Relaxed structures: MgZrFe4

In MgZrFe4, every Fe atom was replaced by Mn, Co or Ru. Each began in the structure of MgZrFe4, and the atoms and the lattice relaxed within its symmetry.

MgZrFe4 (F-43m), spin-polarized, relaxed in LDA (VASP):
{"group": "F-43m", "cell": {"a": 6.724}, "sites": [["Fe", "16e", 0.1256, 0.1256, 0.6256], ["Mg", "4a", 0, 0, 0], ["Zr", "4c", 0.25, 0.25, 0.25]]}

MgZrFe4 (F-43m), spin-polarized, relaxed in r2SCAN+rVV10 (our DFT code):
{"group": "F-43m", "cell": {"a": 6.988}, "sites": [["Fe", "16e", 0.1243, 0.1243, 0.6243], ["Mg", "4a", 0, 0, 0], ["Zr", "4c", 0.25, 0.25, 0.25]]}

MgZrFe4 (F-43m), spin-polarized, relaxed in MS0 (VASP):
{"group": "F-43m", "cell": {"a": 6.905}, "sites": [["Fe", "16e", 0.1238, 0.1238, 0.6238], ["Mg", "4a", 0, 0, 0], ["Zr", "4c", 0.25, 0.25, 0.25]]}

MgZrFe4 (F-43m), spin-polarized, relaxed in HSE06 (our DFT code):
{"group": "F-43m", "cell": {"a": 7.188}, "sites": [["Fe", "16e", 0.1228, 0.1228, 0.6228], ["Mg", "4a", 0, 0, 0], ["Zr", "4c", 0.25, 0.25, 0.25]]}

MgZrFe4 (F-43m), spin-polarized, relaxed in optB88-vdW (SIESTA):
{"group": "F-43m", "cell": {"a": 6.902}, "sites": [["Fe", "16e", 0.1255, 0.1255, 0.6255], ["Mg", "4a", 0, 0, 0], ["Zr", "4c", 0.25, 0.25, 0.25]]}

MgZrMn4 (F-43m), relaxed in PBEsol (our DFT code):
{"group": "F-43m", "cell": {"a": 6.814}, "sites": [["Mg", "4a", 0, 0, 0], ["Mn", "16e", 0.1256, 0.1256, 0.6256], ["Zr", "4c", 0.25, 0.25, 0.25]]}

MgZrMn4 (F-43m), relaxed in r2SCAN+rVV10 (our DFT code):
{"group": "F-43m", "cell": {"a": 6.834}, "sites": [["Mg", "4a", 0, 0, 0], ["Mn", "16e", 0.1253, 0.1253, 0.6253], ["Zr", "4c", 0.25, 0.25, 0.25]]}

MgZrMn4 (F-43m), relaxed in MS0 (VASP):
{"group": "F-43m", "cell": {"a": 6.822}, "sites": [["Mg", "4a", 0, 0, 0], ["Mn", "16e", 0.1243, 0.1243, 0.6243], ["Zr", "4c", 0.25, 0.25, 0.25]]}

MgZrMn4 (F-43m), relaxed in HSE06 (our DFT code):
{"group": "F-43m", "cell": {"a": 6.814}, "sites": [["Mg", "4a", 0, 0, 0], ["Mn", "16e", 0.1236, 0.1236, 0.6236], ["Zr", "4c", 0.25, 0.25, 0.25]]}

MgZrCo4 (F-43m), spin-polarized, relaxed in r2SCAN+rVV10 (our DFT code):
{"group": "F-43m", "cell": {"a": 6.845}, "sites": [["Co", "16e", 0.1246, 0.1246, 0.6246], ["Mg", "4a", 0, 0, 0], ["Zr", "4c", 0.25, 0.25, 0.25]]}

MgZrCo4 (F-43m), spin-polarized, relaxed in MS0 (VASP):
{"group": "F-43m", "cell": {"a": 6.828}, "sites": [["Co", "16e", 0.1236, 0.1236, 0.6236], ["Mg", "4a", 0, 0, 0], ["Zr", "4c", 0.25, 0.25, 0.25]]}

MgZrRu4 (F-43m), relaxed in r2SCAN+rVV10 (our DFT code):
{"group": "F-43m", "cell": {"a": 7.247}, "sites": [["Mg", "4a", 0, 0, 0], ["Ru", "16e", 0.1253, 0.1253, 0.6253], ["Zr", "4c", 0.25, 0.25, 0.25]]}

MgZrRu4 (F-43m), relaxed in MS0 (VASP):
{"group": "F-43m", "cell": {"a": 7.253}, "sites": [["Mg", "4a", 0, 0, 0], ["Ru", "16e", 0.1251, 0.1251, 0.6251], ["Zr", "4c", 0.25, 0.25, 0.25]]}

MgZrRu4 (F-43m), relaxed in optB88-vdW (SIESTA):
{"group": "F-43m", "cell": {"a": 7.324}, "sites": [["Mg", "4a", 0, 0, 0], ["Ru", "16e", 0.1253, 0.1253, 0.6253], ["Zr", "4c", 0.25, 0.25, 0.25]]}

MgZrRu4 (F-43m), held on the lattice of MgZrFe4, relaxed in r2SCAN (our DFT code):
{"group": "F-43m", "cell": {"a": 7.015}, "sites": [["Mg", "4a", 0, 0, 0], ["Ru", "16e", 0.1254, 0.1254, 0.6254], ["Zr", "4c", 0.25, 0.25, 0.25]]}

MgZrRu4 (F-43m), held on the lattice of MgZrFe4, relaxed in PBEsol (our DFT code):
{"group": "F-43m", "cell": {"a": 6.813}, "sites": [["Mg", "4a", 0, 0, 0], ["Ru", "16e", 0.1254, 0.1254, 0.6254], ["Zr", "4c", 0.25, 0.25, 0.25]]}

MgZrRu4 (F-43m), held on the lattice of MgZrFe4, relaxed in r2SCAN+rVV10 (our DFT code):
{"group": "F-43m", "cell": {"a": 6.988}, "sites": [["Mg", "4a", 0, 0, 0], ["Ru", "16e", 0.1254, 0.1254, 0.6254], ["Zr", "4c", 0.25, 0.25, 0.25]]}

MgZrRu4 (F-43m), held on the lattice of MgZrFe4, relaxed in MS0 (VASP):
{"group": "F-43m", "cell": {"a": 6.905}, "sites": [["Mg", "4a", 0, 0, 0], ["Ru", "16e", 0.1252, 0.1252, 0.6252], ["Zr", "4c", 0.25, 0.25, 0.25]]}

MgZrRu4 (F-43m), held on the lattice of MgZrFe4, relaxed in HSE06 (our DFT code):
{"group": "F-43m", "cell": {"a": 7.188}, "sites": [["Mg", "4a", 0, 0, 0], ["Ru", "16e", 0.1248, 0.1248, 0.6248], ["Zr", "4c", 0.25, 0.25, 0.25]]}
